BaBiCuS2Se (Cmcm)

This crystal was built from BaLaCuS2Se (Cmcm) by replacing La by Bi.

Method
r2SCAN: meta-GGA DFT (VASP), gave the structure
HSE06: hybrid DFT (VASP), at the r2SCAN geometry
PBEsol: plane-wave DFT (VASP), relaxed for itself

Computing times, on virtual CPUs of a shared AMD EPYC server
Method | k-points | One run
r2SCAN (VASP) | 6×6×2 | not given
r2SCAN (GPAW) | 6×6×2 | 29 min on 8 CPUs
PBEsol (VASP) | 6×6×2 | not given
SCAN0 (VASP) | 4×4×1 | not given
HSE06 (VASP) | 4×4×1 | not given
One run is the wall time to compute the 12-atom cell from scratch, at fixed geometry with those k-points, plus any analysis of its bands, orbitals and charges, which differs between methods.

Spin-orbit coupling is left out of the properties listed below, though the crystal holds Bi. The formation energy's elemental references include the S8 molecule.

Structure
data_BaBiCuS2Se
_symmetry_space_group_name_H-M 'Cmcm'
_symmetry_Int_Tables_number 63
_cell_length_a 4.136
_cell_length_b 13.733
_cell_length_c 10.774
_cell_angle_alpha 90
_cell_angle_beta 90
_cell_angle_gamma 90
loop_
_atom_site_label
_atom_site_fract_x
_atom_site_fract_y
_atom_site_fract_z
S1 0 0.3686 0.0701
Cu1 0 0.4657 0.25
Se1 0 0.0749 0.25
Ba1 0 0.2429 0.75
Bi1 0 0 0

Properties
Property | r2SCAN | HSE06 | PBEsol
Band gap (eV) | 1.53 | 2.18 | 1.32
Formation energy (eV/atom) | −1.060 | n/a | −0.938
Volume per atom (Å³) | 25.50 | n/a | 24.55
Harmonic-mean electron mass (m_e) | 0.319 | n/a | 0.305
Harmonic-mean hole mass (m_e) | 1.34 | n/a | 1.14

In r2SCAN the gap is nearly direct; the valence edge is mainly Cu d and Se p. SCAN0 typically makes a semiconductor's gap 0.7 eV too wide. The hybrid SCAN0 in the program VASP disagrees on the band gap, giving 2.98 eV.

Stability
At 0 K, the machine-learned potential PET-OMat-S finds it unstable against strain.